Relaxed structures: IrCo3GeSi3

In IrCo3GeSi3, one Ir atom in 4 was replaced by Cu, Ru or Au. All runs used one cell of 32 atoms, in which the atoms and the lattice relaxed.

Cu substituting for Ir in IrCo3GeSi3 (R3), 1 in 4, relaxed in PBEsol (VASP):
{"group": "R3", "cell": {"a": 12.726, "c": 7.909}, "sites": [["Co", "9b", 0.0136, 0.6317, 0.388], ["Co", "9b", 0.0141, 0.1308, 0.3835], ["Co", "9b", 0.0379, 0.208, 0.7226], ["Co", "9b", 0.1834, 0.467, 0.7147], ["Cu", "3a", 0, 0, 0.8489], ["Ge", "3a", 0, 0, 0.1597], ["Ge", "9b", 0.0004, 0.5, 0.1688], ["Ir", "9b", 0.0005, 0.4974, 0.8547], ["Si", "9b", 0.0506, 0.8507, 0.9465], ["Si", "9b", 0.0548, 0.3492, 0.9377], ["Si", "9b", 0.1324, 0.1129, 0.605], ["Si", "9b", 0.149, 0.7019, 0.9423]]}

Ru substituting for Ir in IrCo3GeSi3 (R3), 1 in 4, spin-polarized, relaxed in PBEsol (VASP):
{"group": "R3", "cell": {"a": 12.753, "c": 7.907}, "sites": [["Co", "9b", 0.0114, 0.6296, 0.3845], ["Co", "9b", 0.0121, 0.1293, 0.3842], ["Co", "9b", 0.0373, 0.2168, 0.7185], ["Co", "9b", 0.1784, 0.4624, 0.7176], ["Ge", "3a", 0, 0, 0.1643], ["Ge", "9b", 0.0002, 0.5006, 0.1673], ["Ir", "9b", 0.1667, 0.8329, 0.1885], ["Ru", "3a", 0, 0, 0.8559], ["Si", "9b", 0.053, 0.8525, 0.9402], ["Si", "9b", 0.0539, 0.3514, 0.9412], ["Si", "9b", 0.1294, 0.1112, 0.6104], ["Si", "9b", 0.1488, 0.7028, 0.9409]]}

Au substituting for Ir in IrCo3GeSi3 (R3), 1 in 4, relaxed in PBEsol (VASP):
{"group": "R3", "cell": {"a": 12.786, "c": 7.966}, "sites": [["Au", "3a", 0, 0, 0.8494], ["Co", "9b", 0.0148, 0.1324, 0.3851], ["Co", "9b", 0.0148, 0.6314, 0.3881], ["Co", "9b", 0.0376, 0.213, 0.7203], ["Co", "9b", 0.1825, 0.4661, 0.7195], ["Ge", "3a", 0, 0, 0.1709], ["Ge", "9b", 0.1673, 0.3358, 0.5018], ["Ir", "9b", 0.0003, 0.4982, 0.8542], ["Si", "9b", 0.053, 0.3494, 0.9398], ["Si", "9b", 0.0547, 0.8469, 0.9458], ["Si", "9b", 0.1344, 0.1178, 0.5974], ["Si", "9b", 0.1494, 0.7013, 0.9411]]}
